Relaxed structures: Rb2PdAgF6

One point defect at a time was put into Rb2PdAgF6: Rb vacancy; Rb interstitial; Ag interstitial. The perfect cell has 30 atoms. Its lattice was held, and the atoms relaxed.

A neutral Rb vacancy in Rb2PdAgF6 (I4/mmm), 30-atom cell, relaxed in PBEsol:
{"group": "I-4m2", "cell": {"a": 6.11, "c": 25.921}, "sites": [["Ag", "2c", 0, 0.5, 0.25], ["Ag", "4f", 0, 0.5, 0.5801], ["F", "4f", 0, 0.5, 0.007], ["F", "4f", 0, 0.5, 0.1617], ["F", "4f", 0, 0.5, 0.6705], ["F", "8h", 0.2368, 0.2632, 0.75], ["F", "16j", 0.2267, 0.2591, 0.0862], ["Pd", "2d", 0, 0.5, 0.75], ["Pd", "4f", 0, 0.5, 0.0839], ["Rb", "2a", 0, 0, 0], ["Rb", "4e", 0, 0, 0.1668], ["Rb", "4e", 0, 0, 0.3379]]}

A neutral Rb interstitial in Rb2PdAgF6 (I4/mmm), 30-atom cell, relaxed in PBEsol:
{"group": "C2/m", "cell": {"a": 8.64, "b": 8.64, "c": 13.661, "beta": 108.43}, "sites": [["Ag", "2c", 0, 0, 0.5], ["Ag", "4i", 0.1508, 0.5, 0.8169], ["F", "4h", 0, 0.2655, 0.5], ["F", "4i", 0.0555, 0.5, 0.6549], ["F", "4i", 0.0874, 0, 0.2009], ["F", "4i", 0.111, 0.5, 0.1684], ["F", "4i", 0.1163, 0, 0.6534], ["F", "4i", 0.2148, 0.5, 0.9819], ["F", "4i", 0.2397, 0.5, 0.5144], ["F", "8j", 0.1566, 0.2307, 0.8306], ["Pd", "2d", 0, 0.5, 0.5], ["Pd", "4i", 0.1544, 0, 0.824], ["Rb", "2a", 0, 0, 0], ["Rb", "4g", 0, 0.3226, 0], ["Rb", "8j", 0.1719, 0.2534, 0.3401]]}

A neutral Ag interstitial in Rb2PdAgF6 (I4/mmm), 30-atom cell, relaxed in PBEsol:
31
Lattice="-4.3201 -4.3201 0 -4.3201 4.3201 0 0 4.3201 -12.9604" pbc="T T T"
Rb -6.383 2.085 -11.567
F -3.923 4.369 -11.126
Rb -2.05 2.079 -10.922
F -4.591 0.047 -10.649
F -6.145 3.881 -9.609
Pd -4.265 -0.005 -8.683
F -3.692 1.891 -8.73
Ag -6.309 1.966 -8.68
Ag -4.272 4.312 -8.655
F -4.776 6.729 -8.634
F -2.458 4.551 -7.541
F -3.963 -0.05 -6.717
Rb -2.202 2.151 -6.392
F -4.754 4.235 -6.208
Rb -6.639 2.234 -5.796
F -6.654 -0.067 -4.352
Ag -4.431 -0.009 -4.371
Pd -4.446 4.297 -4.262
F -4.502 -2.243 -4.244
F -4.384 2.204 -4.205
F -2.219 0.006 -4.036
Rb -2.197 2.182 -2.27
F -4.198 4.34 -2.321
F -4.462 -0.055 -2.061
Rb -6.472 2.112 -2.117
F -2.105 -0.031 -0.339
F -4.291 2.069 -0.186
F -4.155 -2.085 -0.118
Pd -4.218 -0.009 -0.118
Ag -8.558 -0.013 -0.027
F -6.353 0.046 -0.026
